Relaxed structures: PbCdSn2Se4

In PbCdSn2Se4, a fraction x of the Cd atoms was replaced by Hg. Every composition used one cell of 16 atoms with 2 of these sites, and the atoms and the lattice relaxed.

PbCdSn2Se4 (Cccm), unstable to distortion according to a learned potential, relaxed in r2SCAN (VASP):
{"group": "Cccm", "cell": {"a": 8.498, "b": 11.886, "c": 8.494}, "sites": [["Cd", "4e", 0.25, 0.25, 0], ["Pb", "4b", 0, 0.5, 0.25], ["Se", "8h", 0, 0.247, 0.25], ["Se", "8l", 0.2445, 0.0119, 0], ["Sn", "4a", 0, 0, 0.25], ["Sn", "4f", 0.25, 0.25, 0.5]]}

Pb2CdHgSn4Se8 (P2/m), relaxed in PBEsol (VASP):
{"group": "P2/m", "cell": {"a": 7.221, "b": 8.396, "c": 7.232, "beta": 108.89}, "sites": [["Cd", "1h", 0.5, 0.5, 0.5], ["Hg", "1a", 0, 0, 0], ["Pb", "2j", 0.5, 0.251, 0], ["Se", "2m", 0.2382, 0, 0.7515], ["Se", "2n", 0.248, 0.5, 0.738], ["Se", "4o", 0.256, 0.258, 0.2626], ["Sn", "1b", 0, 0.5, 0], ["Sn", "1g", 0.5, 0, 0.5], ["Sn", "2k", 0, 0.2521, 0.5]]}

PbHgSn2Se4 (Cccm), unstable to distortion according to a learned potential, relaxed in PBEsol (VASP):
{"group": "Cccm", "cell": {"a": 8.353, "b": 11.909, "c": 8.346}, "sites": [["Hg", "4e", 0.25, 0.25, 0], ["Pb", "4b", 0, 0.5, 0.25], ["Se", "8h", 0, 0.2469, 0.25], ["Se", "8l", 0.2435, 0.0019, 0.5], ["Sn", "4a", 0, 0, 0.25], ["Sn", "4f", 0.25, 0.25, 0.5]]}
